Relaxed structures: PdAl2

Films of PdAl2 with (311) faces were cut to different thicknesses. Each has the bulk's composition, and bare surfaces. The in-plane lattice was held at the bulk's, and all atoms relaxed.

The (311) surface of PdAl2 (Fm-3m), 3.6 Å film, relaxed in r2SCAN (VASP):
6
Lattice="7.227 0 0 -1.2045 3.9948 0 0 0 15.6632" pbc="T T F"
Al -0.077 2.156 6.666
Pd 2.375 2.895 6.896
Al 4.795 3.625 7.575
Al 3.636 1.096 8.088
Pd 6.057 1.826 8.768
Al 1.281 2.565 8.997

The (311) surface of PdAl2 (Fm-3m), 3.6 Å film, relaxed in PBEsol (VASP):
6
Lattice="7.2126 0 0 -1.2021 3.9869 0 0 0 15.6632" pbc="T T F"
Al -0.056 2.158 6.653
Pd 2.375 2.891 6.911
Al 4.79 3.619 7.575
Al 3.625 1.093 8.088
Pd 6.04 1.821 8.752
Al 1.259 2.554 9.011

The (311) surface of PdAl2 (Fm-3m), 5.3 Å film, relaxed in r2SCAN (VASP):
9
Lattice="7.227 0 0 -1.2045 3.9948 0 0 0 17.4386" pbc="T T F"
Al 0.026 2.187 6.643
Pd 2.355 2.889 7.005
Al 4.772 3.618 7.425
Al 3.539 1.067 8.185
Pd 6.022 1.816 8.719
Al 1.279 2.565 9.253
Al 0.045 0.014 10.013
Pd 2.463 0.743 10.433
Al 4.792 1.445 10.796

The (311) surface of PdAl2 (Fm-3m), 5.3 Å film, relaxed in PBEsol (VASP):
9
Lattice="7.2126 0 0 -1.2021 3.9869 0 0 0 17.4386" pbc="T T F"
Al 0.038 2.186 6.641
Pd 2.358 2.885 7.009
Al 4.764 3.611 7.417
Al 3.529 1.064 8.181
Pd 6.01 1.812 8.719
Al 1.28 2.561 9.258
Al 0.045 0.013 10.021
Pd 2.451 0.739 10.43
Al 4.771 1.438 10.797

The (311) surface of PdAl2 (Fm-3m), 7.1 Å film, relaxed in r2SCAN (VASP):
12
Lattice="7.227 0 0 -1.2045 3.9948 0 0 0 19.2141" pbc="T T F"
Al 0.025 2.186 6.646
Pd 2.363 2.891 6.993
Al 4.782 3.621 7.475
Al 3.555 1.072 8.207
Pd 5.981 1.803 8.729
Al 1.209 2.544 9.185
Al 6.018 3.993 10.029
Pd 2.451 0.739 10.485
Al 4.877 1.47 11.007
Al 2.445 2.916 11.739
Pd 4.864 3.646 12.222
Al 1.18 0.356 12.568

The (311) surface of PdAl2 (Fm-3m), 7.1 Å film, relaxed in PBEsol (VASP):
12
Lattice="7.2126 0 0 -1.2021 3.9869 0 0 0 19.2141" pbc="T T F"
Al 0.034 2.185 6.642
Pd 2.36 2.886 7.008
Al 4.769 3.613 7.459
Al 3.54 1.067 8.211
Pd 5.967 1.799 8.725
Al 1.204 2.538 9.196
Al 6.009 3.986 10.018
Pd 2.448 0.738 10.49
Al 4.875 1.47 11.003
Al 2.444 2.912 11.755
Pd 4.853 3.638 12.206
Al 1.169 0.352 12.572

The (311) surface of PdAl2 (Fm-3m), 8.9 Å film, relaxed in r2SCAN (VASP):
15
Lattice="7.227 0 0 -1.2045 3.9948 0 0 0 20.9895" pbc="T T F"
Al -0.032 2.169 6.657
Pd 2.32 2.879 6.973
Al 4.735 3.607 7.459
Al 3.515 1.06 8.218
Pd 5.934 1.789 8.726
Al 1.19 2.538 9.188
Al 0.014 0.004 10.021
Pd 2.409 0.726 10.495
Al 4.804 1.448 10.969
Al 2.423 2.91 11.801
Pd 4.906 3.658 12.263
Al 1.303 0.393 12.771
Al 6.105 1.841 13.531
Pd 1.293 2.569 14.017
Al 3.645 3.278 14.332

The (311) surface of PdAl2 (Fm-3m), 8.9 Å film, relaxed in PBEsol (VASP):
15
Lattice="7.2126 0 0 -1.2021 3.9869 0 0 0 20.9895" pbc="T T F"
Al -0.023 2.168 6.654
Pd 2.318 2.874 6.987
Al 4.723 3.599 7.45
Al 3.503 1.056 8.216
Pd 5.923 1.786 8.728
Al 1.183 2.531 9.196
Al 0.012 0.004 10.024
Pd 2.404 0.725 10.495
Al 4.796 1.446 10.965
Al 2.424 2.905 11.793
Pd 4.896 3.651 12.261
Al 1.305 0.393 12.774
Al 6.096 1.838 13.539
Pd 1.288 2.563 14.003
Al 3.629 3.269 14.336

The (311) surface of PdAl2 (Fm-3m), 8.9 Å film, relaxed in r2SCAN+rVV10 (VASP):
15
Lattice="7.2139 0 0 -1.2023 3.9876 0 0 0 20.9895" pbc="T T F"
Al -0.033 2.165 6.653
Pd 2.316 2.873 6.977
Al 4.729 3.601 7.454
Al 3.508 1.058 8.221
Pd 5.924 1.786 8.728
Al 1.186 2.533 9.189
Al 0.012 0.004 10.022
Pd 2.405 0.725 10.495
Al 4.797 1.446 10.967
Al 2.421 2.905 11.8
Pd 4.897 3.651 12.262
Al 1.301 0.392 12.769
Al 6.092 1.837 13.535
Pd 1.291 2.564 14.013
Al 3.64 3.273 14.337
